Relaxed structures: BC2N

In BC2N, every N atom was replaced by O, P or As. Each began in the structure of BC2N, and the atoms and the lattice relaxed within its symmetry.

BC2O (Pmm2), unstable to distortion according to a learned potential, relaxed in PBEsol (Quantum ESPRESSO):
{"group": "Pmm2", "cell": {"a": 2.48, "b": 2.872, "c": 5.294}, "sites": [["B", "1b", 0, 0.5, 0.892], ["C", "1a", 0, 0, 0.1185], ["C", "1c", 0.5, 0, 0.2176], ["O", "1d", 0.5, 0.5, 0.771]]}

BC2O (Pmm2), held on the lattice of BC2N, relaxed in PBEsol (Quantum ESPRESSO):
{"group": "Pmm2", "cell": {"a": 2.524, "b": 2.549, "c": 3.625}, "sites": [["B", "1b", 0, 0.5, 0.8868], ["C", "1a", 0, 0, 0.1368], ["C", "1c", 0.5, 0, 0.3033], ["O", "1d", 0.5, 0.5, 0.672]]}
